Relaxed structures: ZrGa2

Shear strain was applied to ZrGa2 between [0001] and [11-20]. The strain is the decrease of the right angle between them, in hundredths of a radian. Only the atoms relaxed in the strained cells.

ZrGa2 (P6/mmm), relaxed in LDA (VASP):
{"group": "P6/mmm", "cell": {"a": 4.04, "c": 3.574}, "sites": [["Ga", "2d", "1/3", "2/3", 0.5], ["Zr", "1a", 0, 0, 0]]}

ZrGa2 (P6/mmm), relaxed in SOGGA (VASP):
{"group": "P6/mmm", "cell": {"a": 4.078, "c": 3.568}, "sites": [["Ga", "2d", "1/3", "2/3", 0.5], ["Zr", "1a", 0, 0, 0]]}

ZrGa2 (P6/mmm), relaxed in r2SCAN+SOC (our DFT code):
{"group": "P6/mmm", "cell": {"a": 4.089, "c": 3.662}, "sites": [["Ga", "2d", "1/3", "2/3", 0.5], ["Zr", "1a", 0, 0, 0]]}

ZrGa2 (P6/mmm), relaxed in HSE06 (our DFT code):
{"group": "P6/mmm", "cell": {"a": 4.1, "c": 3.653}, "sites": [["Ga", "2d", "1/3", "2/3", 0.5], ["Zr", "1a", 0, 0, 0]]}

ZrGa2 (P6/mmm), +1.5% shear strain between [0001] and [11-20], relaxed in r2SCAN (our DFT code):
{"group": "C2/m", "cell": {"a": 4.09, "b": 7.084, "c": 3.661, "beta": 90.86}, "sites": [["Ga", "4h", 0, 0.3333, 0.5], ["Zr", "2a", 0, 0, 0]]}

ZrGa2 (P6/mmm), +1.5% shear strain between [0001] and [11-20], relaxed in PBEsol (our DFT code):
{"group": "C2/m", "cell": {"a": 4.082, "b": 7.07, "c": 3.592, "beta": 90.86}, "sites": [["Ga", "4h", 0, 0.3333, 0.5], ["Zr", "2a", 0, 0, 0]]}

ZrGa2 (P6/mmm), +1.5% shear strain between [0001] and [11-20], relaxed in LDA (VASP):
{"group": "C2/m", "cell": {"a": 4.04, "b": 6.998, "c": 3.574, "beta": 90.86}, "sites": [["Ga", "4h", 0, 0.3333, 0.5], ["Zr", "2a", 0, 0, 0]]}

ZrGa2 (P6/mmm), +1.5% shear strain between [0001] and [11-20], relaxed in SOGGA (VASP):
{"group": "C2/m", "cell": {"a": 4.078, "b": 7.063, "c": 3.568, "beta": 90.86}, "sites": [["Ga", "4h", 0, 0.3333, 0.5], ["Zr", "2a", 0, 0, 0]]}

ZrGa2 (P6/mmm), +1.5% shear strain between [0001] and [11-20], relaxed in r2SCAN+SOC (our DFT code):
{"group": "C2/m", "cell": {"a": 4.089, "b": 7.082, "c": 3.662, "beta": 90.86}, "sites": [["Ga", "4h", 0, 0.3333, 0.5], ["Zr", "2a", 0, 0, 0]]}

ZrGa2 (P6/mmm), +1.5% shear strain between [0001] and [11-20], relaxed in HSE06 (our DFT code):
{"group": "C2/m", "cell": {"a": 4.1, "b": 7.101, "c": 3.653, "beta": 90.86}, "sites": [["Ga", "4h", 0, 0.3333, 0.5], ["Zr", "2a", 0, 0, 0]]}

ZrGa2 (P6/mmm), +3% shear strain between [0001] and [11-20], relaxed in r2SCAN (our DFT code):
{"group": "C2/m", "cell": {"a": 4.091, "b": 7.084, "c": 3.661, "beta": 91.72}, "sites": [["Ga", "4h", 0, 0.3333, 0.5], ["Zr", "2a", 0, 0, 0]]}

ZrGa2 (P6/mmm), +3% shear strain between [0001] and [11-20], relaxed in PBEsol (our DFT code):
{"group": "C2/m", "cell": {"a": 4.083, "b": 7.07, "c": 3.593, "beta": 91.72}, "sites": [["Ga", "4h", 0, 0.3333, 0.5], ["Zr", "2a", 0, 0, 0]]}

ZrGa2 (P6/mmm), +3% shear strain between [0001] and [11-20], relaxed in LDA (VASP):
{"group": "C2/m", "cell": {"a": 4.041, "b": 6.998, "c": 3.574, "beta": 91.72}, "sites": [["Ga", "4h", 0, 0.3333, 0.5], ["Zr", "2a", 0, 0, 0]]}

ZrGa2 (P6/mmm), +3% shear strain between [0001] and [11-20], relaxed in SOGGA (VASP):
{"group": "C2/m", "cell": {"a": 4.078, "b": 7.063, "c": 3.569, "beta": 91.72}, "sites": [["Ga", "4h", 0, 0.3333, 0.5], ["Zr", "2a", 0, 0, 0]]}

ZrGa2 (P6/mmm), +3% shear strain between [0001] and [11-20], relaxed in r2SCAN+SOC (our DFT code):
{"group": "C2/m", "cell": {"a": 4.089, "b": 7.082, "c": 3.662, "beta": 91.72}, "sites": [["Ga", "4h", 0, 0.3333, 0.5], ["Zr", "2a", 0, 0, 0]]}

ZrGa2 (P6/mmm), +3% shear strain between [0001] and [11-20], relaxed in HSE06 (our DFT code):
{"group": "C2/m", "cell": {"a": 4.1, "b": 7.101, "c": 3.653, "beta": 91.72}, "sites": [["Ga", "4h", 0, 0.3333, 0.5], ["Zr", "2a", 0, 0, 0]]}

ZrGa2 (P6/mmm), +4.5% shear strain between [0001] and [11-20], relaxed in r2SCAN (our DFT code):
{"group": "C2/m", "cell": {"a": 4.091, "b": 7.084, "c": 3.661, "beta": 92.58}, "sites": [["Ga", "4h", 0, 0.3332, 0.5], ["Zr", "2a", 0, 0, 0]]}

ZrGa2 (P6/mmm), +4.5% shear strain between [0001] and [11-20], relaxed in PBEsol (our DFT code):
{"group": "C2/m", "cell": {"a": 4.083, "b": 7.07, "c": 3.593, "beta": 92.58}, "sites": [["Ga", "4h", 0, 0.3332, 0.5], ["Zr", "2a", 0, 0, 0]]}

ZrGa2 (P6/mmm), +4.5% shear strain between [0001] and [11-20], relaxed in LDA (VASP):
{"group": "C2/m", "cell": {"a": 4.041, "b": 6.998, "c": 3.575, "beta": 92.58}, "sites": [["Ga", "4h", 0, 0.3332, 0.5], ["Zr", "2a", 0, 0, 0]]}

ZrGa2 (P6/mmm), +4.5% shear strain between [0001] and [11-20], relaxed in SOGGA (VASP):
{"group": "C2/m", "cell": {"a": 4.079, "b": 7.063, "c": 3.569, "beta": 92.58}, "sites": [["Ga", "4h", 0, 0.3332, 0.5], ["Zr", "2a", 0, 0, 0]]}

ZrGa2 (P6/mmm), +4.5% shear strain between [0001] and [11-20], relaxed in r2SCAN+SOC (our DFT code):
{"group": "C2/m", "cell": {"a": 4.09, "b": 7.082, "c": 3.663, "beta": 92.58}, "sites": [["Ga", "4h", 0, 0.3332, 0.5], ["Zr", "2a", 0, 0, 0]]}

ZrGa2 (P6/mmm), +4.5% shear strain between [0001] and [11-20], relaxed in HSE06 (our DFT code):
{"group": "C2/m", "cell": {"a": 4.101, "b": 7.101, "c": 3.654, "beta": 92.58}, "sites": [["Ga", "4h", 0, 0.3332, 0.5], ["Zr", "2a", 0, 0, 0]]}
